Computed properties of Hf6PtTe2 (P-62m)

The starting structure is a calculated one from the Alexandria database (agm002244405).

How was it computed?
We optimised the atoms and lattice with plane-wave r2SCAN in VASP, keeping the symmetry. For comparison we relaxed it with PBEsol (VASP) and the machine-learned potential PET-OMat-S.

Computing times, on virtual CPUs of a shared Intel Xeon server
Method | k-points | One run
r2SCAN (VASP) | 5×5×9 | not given
r2SCAN (GPAW) | 5×5×9 | 4 min on 4 CPUs
PBEsol (VASP) | 5×5×9 | not given
OFR2 (VASP) | 5×5×9 | not given
rMS-RPBEl (VASP) | 5×5×9 | not given
PET-OMat-S | n/a | under 1 s on 1 CPU
One run is the wall time to compute the 9-atom cell from scratch, at fixed geometry with those k-points, plus any analysis of its bands, orbitals and charges, which differs between methods.

The density of states is a broadened average over interpolated bands, and can be 20% or more from the value at the Fermi level itself.

Where are the atoms?
The crystal is hexagonal (P-62m). Its primitive cell in fractional coordinates:
a, b, c = 7.679, 7.679, 3.701 Å; α, β, γ = 90°, 90°, 120°
Te 0.6667 0.3333 0.5
Te 0.3333 0.6667 0.5
Hf 0 0.593 0
Hf 0.593 0 0
Hf 0.407 0.407 0
Hf 0 0.249 0.5
Hf 0.249 0 0.5
Hf 0.751 0.751 0.5
Pt 0 0 0

What does the calculation predict?
Property | r2SCAN | PBEsol | PET-OMat-S
Formation energy (eV/atom) | −0.632 | −0.621 | −0.522
Volume per atom (Å³) | 21.00 | 20.54 | 21.41
Bulk modulus (GPa) | n/a | 140 | 114
Density of states at E_F (states/eV per atom) | 0.46 | 0.53 | n/a
Shear modulus (GPa) | n/a | 59 | 27
Debye temperature from elasticity (K) | n/a | 253 | 175
Highest phonon at Γ (cm⁻¹) | n/a | 185 | 167

It has no band gap in r2SCAN, and the states at the Fermi level are mainly Hf d.

What is known of its stability?
At 0 K, PBEsol finds no imaginary vibration at the zone centre.